Relaxed structures: GeSi5N8

The amount of C in GeSi5N8 was varied, by putting it in place of one N atom (next to 1 Ge and 2 Si) in cells of 28 and 14 atoms. In each cell the atoms and the lattice relaxed.

C substituting for N (next to 1 Ge and 2 Si) in GeSi5N8 (I-4), 6.25% C, spin-polarized, relaxed in PBEsol (VASP):
28
Lattice="-0.0348 6.5299 0.0345 6.522 -0.0348 0.0292 -0.0295 -0.0348 -6.5706" pbc="T T T"
N 1.437 3 -5.975
N 5.006 3.44 -5.961
Si 2.422 1.59 -5.714
Si 4.016 4.836 -5.692
N 1.405 0.165 -5.577
N 5.036 6.256 -5.498
Ge 6.474 3.199 -4.897
N 3.014 4.625 -4.279
N 3.404 1.747 -4.234
Si 4.865 0.726 -4.091
Si 1.588 5.662 -4.121
N 0.167 4.704 -3.866
N 6.241 1.745 -3.831
Si 3.229 3.224 -3.24
C 1.759 0.185 -2.68
N 4.725 6.266 -2.64
Si 0.724 1.655 -2.434
Si 5.704 4.859 -2.421
N 1.79 3.058 -2.244
N 4.665 3.446 -2.231
Ge 3.275 -0.021 -1.597
N 6.27 1.426 -0.96
N 0.219 5.125 -1.022
Si 4.864 2.458 -0.787
Si 1.629 4.054 -0.807
N 3.487 1.468 -0.519
N 3.039 5.013 -0.518
Si 0.002 0.02 -0.011

C substituting for N (next to 1 Ge and 2 Si) in GeSi5N8 (I-4), 12.5% C, relaxed in PBEsol (VASP):
14
Lattice="-3.2764 3.364 3.3013 3.3502 -3.2797 3.2909 3.1911 3.1945 -3.2178" pbc="T T T"
Si 1.597 4.034 -0.766
N 3.47 1.416 -0.516
Si 0.002 0.019 0.005
N 1.476 3.033 0.643
Si 2.456 1.623 0.864
N 1.439 0.199 1.01
N 5.113 -0.24 1.083
Ge -0.015 3.304 1.704
N 3.088 -1.856 2.286
N 3.477 1.815 2.347
Si 1.675 -0.814 2.442
N -0.218 1.834 2.756
C 1.838 0.253 3.901
Si 0.794 1.71 4.165
